Relaxed structures: NbN

The amount of Mo in NbN was varied, by putting it in place of one Nb atom in cells of 36, 16 and 8 atoms. In each cell the atoms and the lattice relaxed.

NbN (P-6m2), relaxed in TPSS (VASP):
{"group": "P-6m2", "cell": {"a": 2.956, "c": 2.886}, "sites": [["N", "1b", 0, 0, 0.5], ["Nb", "1e", "2/3", "1/3", 0]]}

Mo substituting for Nb in NbN (P-6m2), 5.56% Mo, relaxed in r2SCAN (our DFT code):
{"group": "R3m", "cell": {"a": 8.845, "c": 17.233}, "sites": [["Mo", "3a", 0, 0, 0], ["N", "9b", 0.221, 0.1105, 0.9176], ["N", "9b", 0.2211, 0.1105, 0.0823], ["N", "9b", 0.2218, 0.4436, 0.2504], ["N", "9b", 0.222, 0.111, 0.2499], ["N", "9b", 0.222, 0.4441, 0.4165], ["N", "9b", 0.2221, 0.4443, 0.0832], ["Nb", "3a", 0, 0, 0.1662], ["Nb", "3a", 0, 0, 0.3333], ["Nb", "3a", 0, 0, 0.5002], ["Nb", "3a", 0, 0, 0.6668], ["Nb", "3a", 0, 0, 0.8336], ["Nb", "18c", 0.0002, 0.3337, 0.8333], ["Nb", "18c", 0.0012, 0.3342, 0.6667]]}

Mo substituting for Nb in NbN (P-6m2), 5.56% Mo, relaxed in PBEsol (our DFT code):
{"group": "R3m", "cell": {"a": 8.792, "c": 17.117}, "sites": [["Mo", "3a", 0, 0, 0], ["N", "9b", 0.2207, 0.1104, 0.9175], ["N", "9b", 0.2208, 0.1104, 0.0824], ["N", "9b", 0.2218, 0.4436, 0.2504], ["N", "9b", 0.2219, 0.1109, 0.2499], ["N", "9b", 0.222, 0.444, 0.4165], ["N", "9b", 0.2222, 0.4444, 0.0833], ["Nb", "3a", 0, 0, 0.1663], ["Nb", "3a", 0, 0, 0.3333], ["Nb", "3a", 0, 0, 0.5002], ["Nb", "3a", 0, 0, 0.6667], ["Nb", "3a", 0, 0, 0.8335], ["Nb", "18c", 0.0001, 0.3331, 0.1667], ["Nb", "18c", 0.0012, 0.3343, 0.6667]]}

Mo substituting for Nb in NbN (P-6m2), 5.56% Mo, relaxed in SOGGA (VASP):
{"group": "R3m", "cell": {"a": 8.765, "c": 17.074}, "sites": [["Mo", "3a", 0, 0, 0], ["N", "9b", 0.2208, 0.1104, 0.9175], ["N", "9b", 0.2209, 0.1104, 0.0824], ["N", "9b", 0.2218, 0.4436, 0.2504], ["N", "9b", 0.2219, 0.1109, 0.2499], ["N", "9b", 0.222, 0.444, 0.4165], ["N", "9b", 0.2222, 0.4444, 0.0833], ["Nb", "3a", 0, 0, 0.1663], ["Nb", "3a", 0, 0, 0.3333], ["Nb", "3a", 0, 0, 0.5002], ["Nb", "3a", 0, 0, 0.6667], ["Nb", "3a", 0, 0, 0.8335], ["Nb", "18c", 0.0001, 0.3331, 0.1667], ["Nb", "18c", 0.0011, 0.3343, 0.6667]]}

Mo substituting for Nb in NbN (P-6m2), 5.56% Mo, relaxed in HSE06 (our DFT code):
{"group": "R3m", "cell": {"a": 8.788, "c": 17.122}, "sites": [["Mo", "3a", 0, 0, 0], ["N", "9b", 0.2211, 0.1105, 0.9176], ["N", "9b", 0.2211, 0.1106, 0.0823], ["N", "9b", 0.2218, 0.4436, 0.2504], ["N", "9b", 0.222, 0.111, 0.2499], ["N", "9b", 0.222, 0.4441, 0.4165], ["N", "9b", 0.2221, 0.4442, 0.0832], ["Nb", "3a", 0, 0, 0.1662], ["Nb", "3a", 0, 0, 0.3333], ["Nb", "3a", 0, 0, 0.5002], ["Nb", "3a", 0, 0, 0.6668], ["Nb", "3a", 0, 0, 0.8337], ["Nb", "18c", 0.0002, 0.3332, 0.1667], ["Nb", "18c", 0.0013, 0.3342, 0.6667]]}

Mo substituting for Nb in NbN (P-6m2), 12.5% Mo, relaxed in r2SCAN (our DFT code):
{"group": "P-6m2", "cell": {"a": 5.887, "c": 5.73}, "sites": [["Mo", "1a", 0, 0, 0], ["N", "2i", "2/3", "1/3", 0.2491], ["N", "6n", 0.1659, 0.3319, 0.2473], ["Nb", "1b", 0, 0, 0.5], ["Nb", "3j", 0.0013, 0.5006, 0], ["Nb", "3k", 0.5007, 0.0013, 0.5]]}

Mo substituting for Nb in NbN (P-6m2), 12.5% Mo, relaxed in PBEsol (our DFT code):
{"group": "P-6m2", "cell": {"a": 5.852, "c": 5.691}, "sites": [["Mo", "1a", 0, 0, 0], ["N", "2i", "2/3", "1/3", 0.2493], ["N", "6n", 0.1658, 0.3315, 0.2474], ["Nb", "1b", 0, 0, 0.5], ["Nb", "3j", 0.001, 0.5005, 0], ["Nb", "3k", 0.5006, 0.0013, 0.5]]}

Mo substituting for Nb in NbN (P-6m2), 12.5% Mo, relaxed in SOGGA (VASP):
{"group": "P-6m2", "cell": {"a": 5.835, "c": 5.676}, "sites": [["Mo", "1a", 0, 0, 0], ["N", "2i", "2/3", "1/3", 0.2493], ["N", "6n", 0.1658, 0.3316, 0.2475], ["Nb", "1b", 0, 0, 0.5], ["Nb", "3j", 0.0009, 0.5004, 0], ["Nb", "3k", 0.5006, 0.0012, 0.5]]}

Mo substituting for Nb in NbN (P-6m2), 12.5% Mo, relaxed in HSE06 (our DFT code):
{"group": "P-6m2", "cell": {"a": 5.85, "c": 5.692}, "sites": [["Mo", "1a", 0, 0, 0], ["N", "2h", "1/3", "2/3", 0.2491], ["N", "6n", 0.3318, 0.1659, 0.2474], ["Nb", "1b", 0, 0, 0.5], ["Nb", "3j", 0.5007, 0.0015, 0], ["Nb", "3k", 0.0012, 0.5006, 0.5]]}

Mo substituting for Nb in NbN (P-6m2), 25% Mo, relaxed in r2SCAN (our DFT code):
8
Lattice="-2.934 0 -2.8551 2.934 0 -2.8551 0 -5.0847 2.8551" pbc="T T T"
Nb -1.463 -2.541 -2.855
Nb 1.463 -2.541 -2.855
Nb 0 -0.002 -2.855
N 0 -3.396 -1.432
N -1.467 -0.841 -1.428
N 1.467 -0.841 -1.428
Mo 0 -0.001 0
N 0 -3.396 1.432

Mo substituting for Nb in NbN (P-6m2), 25% Mo, relaxed in PBEsol (our DFT code):
8
Lattice="-2.9163 0 -2.8364 2.9163 0 -2.8364 0 -5.0534 2.8364" pbc="T T T"
Nb -1.455 -2.526 -2.836
Nb 1.455 -2.526 -2.836
Nb 0 -0.001 -2.836
N 0 -3.376 -1.424
N -1.458 -0.835 -1.418
N 1.458 -0.835 -1.418
Mo 0 -0.001 0
N 0 -3.376 1.424

Mo substituting for Nb in NbN (P-6m2), 25% Mo, relaxed in SOGGA (VASP):
8
Lattice="-2.9078 0 -2.8297 2.9078 0 -2.8297 0 -5.0387 2.8297" pbc="T T T"
Nb -1.451 -2.518 -2.83
Nb 1.451 -2.518 -2.83
Nb 0 -0.001 -2.83
N 0 -3.366 -1.42
N -1.454 -0.833 -1.415
N 1.454 -0.833 -1.415
Mo 0 -0.001 0
N 0 -3.366 1.42

Mo substituting for Nb in NbN (P-6m2), 25% Mo, relaxed in TPSS (VASP):
8
Lattice="-2.9386 0 -2.8663 2.9386 0 -2.8663 0 -5.0919 2.8663" pbc="T T T"
Nb -1.466 -2.545 -2.866
Nb 1.466 -2.545 -2.866
Nb 0 -0.001 -2.866
N 0 -3.399 -1.436
N -1.469 -0.844 -1.433
N 1.469 -0.844 -1.433
Mo 0 -0.001 0
N 0 -3.399 1.436

Mo substituting for Nb in NbN (P-6m2), 25% Mo, relaxed in HSE06 (our DFT code):
8
Lattice="-2.9157 0 -2.8339 2.9157 0 -2.8339 0 -5.054 2.8339" pbc="T T T"
Nb -1.454 -2.525 -2.834
Nb 1.454 -2.525 -2.834
Nb 0 -0.001 -2.834
N 0 -3.376 -1.421
N -1.458 -0.836 -1.417
N 1.458 -0.836 -1.417
Mo 0 -0.002 0
N 0 -3.376 1.421
